Relaxed structures: Cd7S4Se3

In Cd7S4Se3, a fraction x of the Se atoms was replaced by Te. Every composition used one cell of 14 atoms with 3 of these sites, and the atoms and the lattice relaxed.

Cd7S4Se3 (Imm2), relaxed in PBEsol (our DFT code):
{"group": "Imm2", "cell": {"a": 4.196, "b": 29.371, "c": 5.931}, "sites": [["Cd", "2b", 0, 0.5, 0.9862], ["Cd", "4d", 0, 0.0724, 0.0088], ["Cd", "4d", 0, 0.2177, 0.0111], ["Cd", "4d", 0, 0.3574, 0.9869], ["S", "4d", 0, 0.2856, 0.7503], ["S", "4d", 0, 0.4285, 0.7482], ["Se", "2a", 0, 0, 0.75], ["Se", "4d", 0, 0.1448, 0.7514]]}

Cd7S4Se3 (Imm2), relaxed in r2SCAN (our DFT code):
{"group": "Imm2", "cell": {"a": 4.233, "b": 29.635, "c": 5.983}, "sites": [["Cd", "2a", 0, 0, 0.9864], ["Cd", "4d", 0, 0.1426, 0.9872], ["Cd", "4d", 0, 0.2824, 0.0109], ["Cd", "4d", 0, 0.4276, 0.0086], ["S", "4d", 0, 0.0715, 0.7483], ["S", "4d", 0, 0.2145, 0.7504], ["Se", "2b", 0, 0.5, 0.75], ["Se", "4d", 0, 0.3552, 0.7513]]}

Cd7S4Se3 (Imm2), relaxed in SOGGA (VASP):
{"group": "Imm2", "cell": {"a": 4.187, "b": 29.309, "c": 5.919}, "sites": [["Cd", "2b", 0, 0.5, 0.9863], ["Cd", "4d", 0, 0.0725, 0.0089], ["Cd", "4d", 0, 0.2178, 0.0112], ["Cd", "4d", 0, 0.3575, 0.9868], ["S", "4d", 0, 0.2856, 0.7502], ["S", "4d", 0, 0.4285, 0.7482], ["Se", "2a", 0, 0, 0.7503], ["Se", "4d", 0, 0.1449, 0.7515]]}

Cd7S4Se3 (Imm2), relaxed in r2SCAN+D4 (our DFT code):
{"group": "Imm2", "cell": {"a": 4.217, "b": 29.524, "c": 5.96}, "sites": [["Cd", "2a", 0, 0, 0.0137], ["Cd", "4d", 0, 0.1426, 0.0128], ["Cd", "4d", 0, 0.2823, 0.9888], ["Cd", "4d", 0, 0.4276, 0.9916], ["S", "4d", 0, 0.0715, 0.2518], ["S", "4d", 0, 0.2144, 0.2496], ["Se", "2b", 0, 0.5, 0.25], ["Se", "4d", 0, 0.3551, 0.2485]]}

Cd7S4TeSe2 (Cm), relaxed in PBEsol (our DFT code):
{"group": "Cm", "cell": {"a": 30.264, "b": 4.238, "c": 5.978, "beta": 101.37}, "sites": [["Cd", "2a", 0.0011, 0, 0.9924], ["Cd", "2a", 0.0738, 0.5, 0.5884], ["Cd", "2a", 0.1411, 0, 0.1342], ["Cd", "2a", 0.2165, 0.5, 0.7339], ["Cd", "2a", 0.2776, 0, 0.2938], ["Cd", "2a", 0.3574, 0.5, 0.8122], ["Cd", "2a", 0.4324, 0, 0.4442], ["S", "2a", 0.0716, 0, 0.8212], ["S", "2a", 0.2116, 0, 0.9626], ["S", "2a", 0.2825, 0.5, 0.5322], ["S", "2a", 0.4315, 0.5, 0.6776], ["Se", "2a", 0.003, 0.5, 0.2527], ["Se", "2a", 0.1448, 0.5, 0.3978], ["Te", "2a", 0.3551, 0, 0.1067]]}

Cd7S4TeSe2 (Cm), relaxed in r2SCAN (our DFT code):
{"group": "Cm", "cell": {"a": 30.551, "b": 4.279, "c": 6.029, "beta": 101.36}, "sites": [["Cd", "2a", 0.0675, 0.5, 0.5557], ["Cd", "2a", 0.1426, 0, 0.1881], ["Cd", "2a", 0.2224, 0.5, 0.7063], ["Cd", "2a", 0.2837, 0, 0.2663], ["Cd", "2a", 0.3588, 0.5, 0.8653], ["Cd", "2a", 0.4262, 0, 0.4117], ["Cd", "2a", 0.4989, 0.5, 0.0071], ["S", "2a", 0.0684, 0, 0.3221], ["S", "2a", 0.2176, 0, 0.4679], ["S", "2a", 0.2884, 0.5, 0.0374], ["S", "2a", 0.4284, 0.5, 0.1787], ["Se", "2a", 0.3553, 0, 0.6024], ["Se", "2a", 0.4969, 0, 0.7474], ["Te", "2a", 0.1448, 0.5, 0.8933]]}

Cd7S4TeSe2 (Cm), relaxed in SOGGA (VASP):
{"group": "Cm", "cell": {"a": 30.194, "b": 4.228, "c": 5.962, "beta": 101.37}, "sites": [["Cd", "2a", 0.001, 0, 0.9925], ["Cd", "2a", 0.0739, 0.5, 0.5885], ["Cd", "2a", 0.1411, 0, 0.1342], ["Cd", "2a", 0.2166, 0.5, 0.7344], ["Cd", "2a", 0.2775, 0, 0.2937], ["Cd", "2a", 0.3575, 0.5, 0.812], ["Cd", "2a", 0.4323, 0, 0.444], ["S", "2a", 0.0715, 0, 0.821], ["S", "2a", 0.2115, 0, 0.9624], ["S", "2a", 0.2826, 0.5, 0.5322], ["S", "2a", 0.4315, 0.5, 0.6775], ["Se", "2a", 0.0031, 0.5, 0.2528], ["Se", "2a", 0.145, 0.5, 0.398], ["Te", "2a", 0.355, 0, 0.1067]]}

Cd7S4TeSe2 (Cm), relaxed in r2SCAN+D4 (our DFT code):
{"group": "Cm", "cell": {"a": 30.432, "b": 4.263, "c": 6.003, "beta": 101.35}, "sites": [["Cd", "2a", 0.0011, 0, 0.9929], ["Cd", "2a", 0.0739, 0.5, 0.5886], ["Cd", "2a", 0.1411, 0, 0.1348], ["Cd", "2a", 0.2164, 0.5, 0.7343], ["Cd", "2a", 0.2775, 0, 0.2937], ["Cd", "2a", 0.3574, 0.5, 0.8114], ["Cd", "2a", 0.4325, 0, 0.4439], ["S", "2a", 0.0716, 0, 0.8212], ["S", "2a", 0.2115, 0, 0.9625], ["S", "2a", 0.2824, 0.5, 0.532], ["S", "2a", 0.4316, 0.5, 0.6776], ["Se", "2a", 0.0032, 0.5, 0.2527], ["Se", "2a", 0.1448, 0.5, 0.3979], ["Te", "2a", 0.3551, 0, 0.1066]]}

Cd7S4Te2Se (Imm2), relaxed in PBEsol (our DFT code):
{"group": "Imm2", "cell": {"a": 4.28, "b": 29.951, "c": 6.03}, "sites": [["Cd", "2a", 0, 0, 0.004], ["Cd", "4d", 0, 0.141, 0.0386], ["Cd", "4d", 0, 0.2788, 0.9766], ["Cd", "4d", 0, 0.4309, 0.9832], ["S", "4d", 0, 0.0686, 0.253], ["S", "4d", 0, 0.2147, 0.249], ["Se", "2b", 0, 0.5, 0.2509], ["Te", "4d", 0, 0.3549, 0.247]]}

Cd7S4Te2Se (Imm2), relaxed in r2SCAN (our DFT code):
{"group": "Imm2", "cell": {"a": 4.324, "b": 30.252, "c": 6.081}, "sites": [["Cd", "2a", 0, 0, 0.0035], ["Cd", "4d", 0, 0.1411, 0.0388], ["Cd", "4d", 0, 0.2788, 0.9767], ["Cd", "4d", 0, 0.431, 0.9831], ["S", "4d", 0, 0.0686, 0.2529], ["S", "4d", 0, 0.2148, 0.2492], ["Se", "2b", 0, 0.5, 0.2511], ["Te", "4d", 0, 0.3551, 0.2471]]}

Cd7S4Te3 (Imm2), relaxed in PBEsol (our DFT code):
{"group": "Imm2", "cell": {"a": 4.321, "b": 30.236, "c": 6.087}, "sites": [["Cd", "2a", 0, 0, 0.9644], ["Cd", "4d", 0, 0.1422, 0.9675], ["Cd", "4d", 0, 0.2776, 0.0302], ["Cd", "4d", 0, 0.4262, 0.0201], ["S", "4d", 0, 0.0717, 0.7445], ["S", "4d", 0, 0.215, 0.7534], ["Te", "2b", 0, 0.5, 0.7486], ["Te", "4d", 0, 0.352, 0.7528]]}

Cd7S4Te3 (Imm2), relaxed in r2SCAN (our DFT code):
{"group": "Imm2", "cell": {"a": 4.367, "b": 30.555, "c": 6.137}, "sites": [["Cd", "2a", 0, 0, 0.9643], ["Cd", "4d", 0, 0.1423, 0.9675], ["Cd", "4d", 0, 0.2776, 0.0301], ["Cd", "4d", 0, 0.4262, 0.0204], ["S", "4d", 0, 0.0717, 0.7448], ["S", "4d", 0, 0.2151, 0.7532], ["Te", "2b", 0, 0.5, 0.7484], ["Te", "4d", 0, 0.3521, 0.7527]]}

Cd7S4Te3 (Imm2), relaxed in SOGGA (VASP):
{"group": "Imm2", "cell": {"a": 4.31, "b": 30.157, "c": 6.066}, "sites": [["Cd", "2b", 0, 0.5, 0.964], ["Cd", "4d", 0, 0.0739, 0.0196], ["Cd", "4d", 0, 0.2226, 0.031], ["Cd", "4d", 0, 0.3579, 0.9676], ["S", "4d", 0, 0.2851, 0.7535], ["S", "4d", 0, 0.4284, 0.744], ["Te", "2a", 0, 0, 0.7485], ["Te", "4d", 0, 0.1482, 0.753]]}
